CuCo2Ge2 (Pmma)

The starting structure is Materials Project mp-19955.

Method
VASP relaxed the atoms and the lattice in PBE, with PBE PAW potentials (Co, Cu, Ge_d), a 520 eV cutoff, Gaussian smearing of 0.1 eV and 5×7×4 k-points along the computed cell's own vectors. The spins are collinear and spin–orbit coupling is left out, so no moment has an orbital part. An atom's moment is the part within a sphere round it, so the atoms' moments needn't add up to the cell's. In a test, a search of spin orders like the one below ended with antiparallel spins for three in four known antiferromagnets, and with parallel ones for seven in eight ferromagnets.

Computing times, on virtual CPUs of a shared Intel Xeon server
Method | k-points | Work | Runs | Total CPU time
PBE (VASP) | 5×7×4 | 1 cell of 10 atoms, relaxed | 6 | 3.5 h
A total includes any relaxation, mostly from another method's geometry, and further runs for band edges, spin states, other properties or references, whose cells and meshes can differ.

The PBE formation energy is against the pure elements, each relaxed by the same method, and has no fitted corrections. In a test on known compounds, such values lay typically 0.05 eV per atom from measured enthalpies, and over 0.18 in one case of ten. It doesn't show whether the crystal is stable against other compounds.

Results
Property | Method and value
Net spin moment of the 10-atom cell | PBE gives 1.27 μB
Formation energy | PBE gives −0.178 eV/atom
Volume | PBE gives 12.99 Å³ per atom

In PBE the state given has parallel spins, and no gap or one of under 0.1 eV. Its spins started with sizes of 2.5 μB on Co. The crystal was first relaxed from a start with parallel spins, and two other patterns of signs were then tried at that geometry. The first state is the one given. The nearest other had no atom with a moment of 0.1 μB or more, with a net moment of 0.00 μB for this cell, and lay 6 meV per atom of Co above it. So small a difference leaves the true order open. The relaxation kept the symmetry of the atoms and their starting spins. Any distortions of under 0.02 Å were then averaged out.

Structure
The crystal is orthorhombic, Pmma (No. 51), with a = 5.014 Å, b = 3.873 Å, c = 6.688 Å. These and the sites are of the conventional cell, and the computed one has 10 atoms.

Element | Site | Position | Spin moment in PBE (μB)
Co | 2f | 3/4, 1/2, 0.1596 | 0.42
Co | 2d | 0, 1/2, 1/2 | 0.24
Cu | 2a | 0, 0, 0 | 0.00
Ge | 2e | 1/4, 0, 0.6218 | −0.01
Ge | 2f | 1/4, 1/2, 0.1964 | 0.00